Relaxed structures: Li2Ag3

Biaxial strain was applied to Li2Ag3 in the (001) plane. Positive strain is tensile. The atoms and the rest of the lattice relaxed, so that the only stress is the imposed one.

Li2Ag3 (I4/mmm), +0.8% biaxial strain in the (001) plane, relaxed in PBEsol (VASP):
{"group": "I4/mmm", "cell": {"a": 3.237, "c": 14.802}, "sites": [["Ag", "2a", 0, 0, 0], ["Ag", "4e", 0, 0, 0.1951], ["Li", "4e", 0, 0, 0.3989]]}

Li2Ag3 (I4/mmm), +1.6% biaxial strain in the (001) plane, relaxed in PBEsol (VASP):
{"group": "I4/mmm", "cell": {"a": 3.263, "c": 14.682}, "sites": [["Ag", "2a", 0, 0, 0], ["Ag", "4e", 0, 0, 0.1955], ["Li", "4e", 0, 0, 0.3985]]}

Li2Ag3 (I4/mmm), +2.4% biaxial strain in the (001) plane, relaxed in PBEsol (VASP):
{"group": "I4/mmm", "cell": {"a": 3.288, "c": 14.565}, "sites": [["Ag", "2a", 0, 0, 0], ["Ag", "4e", 0, 0, 0.1959], ["Li", "4e", 0, 0, 0.3981]]}

Li2Ag3 (I4/mmm), +2.4% biaxial strain in the (001) plane, other dimensions held, relaxed in PBEsol (VASP):
{"group": "I4/mmm", "cell": {"a": 3.288, "c": 14.925}, "sites": [["Ag", "2a", 0, 0, 0], ["Ag", "4e", 0, 0, 0.1961], ["Li", "4e", 0, 0, 0.3982]]}
